Crystal record: IrRh2Co4Ni (I4/mmm)

This crystal was modelled from IrRh2Ni5 (I4/mmm) by replacing 80% of the Ni by Co in an ordered pattern.

How was it computed?
The geometry is from r2SCAN (VASP, 450 eV cutoff) under symmetry constraints. Single-point runs followed with BEEF-vdW (VASP). Values from PBEsol (VASP) and the machine-learned potential MACE-MPA-0 follow a separate relaxation.

Computing times, on virtual CPUs of a shared Intel Xeon server
Method | k-points | One run
r2SCAN (VASP) | 10×10×10 | not given
PBEsol (VASP) | 10×10×10 | not given
BEEF-vdW (VASP) | 10×10×10 | not given
MACE-MPA-0 | n/a | under 1 s on 1 CPU
PBEsol+DMFT (w2dynamics) | 8×8×8 | 16 min on 8 CPUs
One run is the wall time to compute the 8-atom cell from scratch, at fixed geometry with those k-points, plus any analysis of its bands, orbitals and charges, which differs between methods. DMFT's k-points and times are for primitive cells, which can have fewer atoms, and one run covers its bands and all the iterations of its loop.

r2SCAN tends to overstate a metal's moments. BEEF-vdW is a GGA with nonlocal correlation for dispersion forces, fitted with surface chemistry in mind. The density of states is a broadened average over interpolated bands, and can be 20% or more from the value at the Fermi level itself. The spins were started parallel, and another order may lie lower.

What does the calculation predict?
Formation energy (eV/atom): r2SCAN gives 0.015, PBEsol gives 0.055, MACE-MPA-0 gives 0.046
Spin moment per atom (μB): r2SCAN gives 1.43, PBEsol gives 0.91, BEEF-vdW gives 1.12
Volume per atom (Å³): r2SCAN gives 12.39, PBEsol gives 11.74, MACE-MPA-0 gives 12.47
Bulk modulus (GPa): MACE-MPA-0 gives 234
Density of states within 0.4 eV of E_F (states/eV per atom): r2SCAN gives 0.95, PBEsol gives 1.42, BEEF-vdW gives 1.41

It has no band gap in r2SCAN, and the states at the Fermi level are mainly Co d and Rh d. Dynamical mean-field theory (PBEsol+DMFT in w2dynamics; U = 7.3 eV and J = 0.88 eV on Co d; U = 8.5 eV and J = 0.93 eV on Ni d; U = 4.5 eV and J = 0.67 eV on Rh d) describes the paramagnet at 600 K. Such results depend on U and J. The paramagnet is a Fermi liquid. It has a mass enhancement of 2.2 and unscreened d moments of up to 0.9 μB.

What is known of its stability?
At 0 K, MACE-MPA-0 finds no imaginary vibration in a supercell of 64 atoms.

Where are the atoms?
The crystal is tetragonal (I4/mmm). Its primitive cell in extended XYZ format, in Å:
8
Lattice="-2.6364 2.6364 3.5654 2.6364 -2.6364 3.5654 2.6364 2.6364 -3.5654" pbc="T T T"
Ni 0 0 0
Co 1.318 1.318 1.783
Co -1.318 1.318 1.783
Co 1.318 1.318 -1.783
Co 1.318 -1.318 1.783
Rh 0 2.636 0
Rh 2.636 0 0
Ir 0 0 3.565